Zr3PtNi2Zn3 (P-62m)

The starting structure is a calculated one from the Open Quantum Materials Database.

Method
Our DFT code relaxed the cell in PBEsol, with our DFT code's soft PAW datasets, plane waves to 420 eV, Gaussian smearing of 0.1 eV. A copy was also relaxed with the machine-learned potential PET-OMat-S.

Computing times, on virtual CPUs of a shared AMD EPYC server
Method | k-points | One run
PBEsol (our DFT code) | 5×5×9 | 36 s on 1 CPU
r2SCAN (our DFT code) | 5×5×9 | 41 s on 1 CPU
TM (VASP) | 5×5×9 | not given
HSE06 (our DFT code) | 5×5×9 | 96 s on 6 CPUs
PET-OMat-S | n/a | under 1 s on 1 CPU
PBEsol+DMFT (w2dynamics) | 12×6×6 | not given
One run is the wall time to compute the 9-atom cell from scratch, at fixed geometry with those k-points, plus any analysis of its bands, orbitals and charges, which differs between methods. DMFT's k-points and times are for primitive cells, which can have fewer atoms, and one run covers its bands and all the iterations of its loop.

PBEsol: This metal's shear constants change too much with the k-mesh or smearing to give. The properties listed below are for a state with no moment on Ni. The resistivity is only the part that phonons cause in a perfect, ordered crystal, by the Boltzmann equation with harmonic phonons and no thermal expansion. In tests, half of 74 compounds measured 1.1 to 2 times r2SCAN's value, or 1.2 to 2.1 times PBEsol's, in part from their defects. A quarter measured more, carbides often several times as much, and a few about a third less than was computed. Spin-orbit coupling is left out, and can matter with Pt: in tests with Ta, W, Re, Ir and Pt, leaving it out put the resistivity 4 to 36% low. The mean over directions is the inverse of the mean conductivity, and is near a polycrystal's value.

Structure
The crystal is hexagonal (P-62m). Its primitive cell in extended XYZ format, in Å:
9
Lattice="6.9201 0 0 -3.4601 5.993 0 0 0 3.4228" pbc="T T T"
Ni 0 3.995 1.711
Ni 3.46 1.998 1.711
Zn 5.017 0 1.711
Zn 0.952 1.648 1.711
Zn -2.508 4.345 1.711
Zr 2.793 0 0
Zr 2.064 3.574 0
Zr -1.397 2.419 0
Pt 0 0 0

Properties
Property | Method and value
Formation energy (eV/atom) | PBEsol gives −0.560, PET-OMat-S gives −0.555
Volume per atom (Å³) | PBEsol gives 15.77, PET-OMat-S gives 16.37
Resistivity from phonons at 300 K (mean over directions), in μΩ cm | PBEsol gives 52.8
Bulk modulus (GPa) | PBEsol gives 152, PET-OMat-S gives 134

It has no band gap in PBEsol. It has none in HSE06 either. Dynamical mean-field theory (PBEsol+DMFT in w2dynamics; U = 8.5 eV and J = 0.93 eV on Ni d) describes the paramagnet at 600 K. Such results depend on U and J. The paramagnet is a Fermi liquid. It has a mass enhancement of 1.0 and no large unscreened d moment.

Stability
At 0 K, PBEsol finds no imaginary vibration in a supercell of 144 atoms.